Relaxed structures: MnPd

In MnPd, a fraction x of the Pd atoms was replaced by Ni. Every composition used one cell of 8 atoms with 4 of these sites, and the atoms and the lattice relaxed.

MnPd (P4/mmm), spin-polarized, not the ground state, relaxed in r2SCAN+rVV10 (VASP):
{"group": "P4/mmm", "cell": {"a": 2.997, "c": 3.315}, "sites": [["Mn", "1a", 0, 0, 0], ["Pd", "1d", 0.5, 0.5, 0.5]]}

Mn2NiPd (P4/mmm), spin-polarized, relaxed in PBEsol (VASP) (doubtful):
{"group": "P4/mmm", "cell": {"a": 4.009, "c": 3.285}, "sites": [["Mn", "2f", 0, 0.5, 0], ["Ni", "1d", 0.5, 0.5, 0.5], ["Pd", "1b", 0, 0, 0.5]]}

Mn2NiPd (P4/mmm), spin-polarized, relaxed in r2SCAN+rVV10 (VASP) (doubtful: it relaxed to a cell whose proportions differ from the given one's by over 8%):
{"group": "P4/mmm", "cell": {"a": 4.17, "c": 3.154}, "sites": [["Mn", "2f", 0, 0.5, 0], ["Ni", "1d", 0.5, 0.5, 0.5], ["Pd", "1b", 0, 0, 0.5]]}
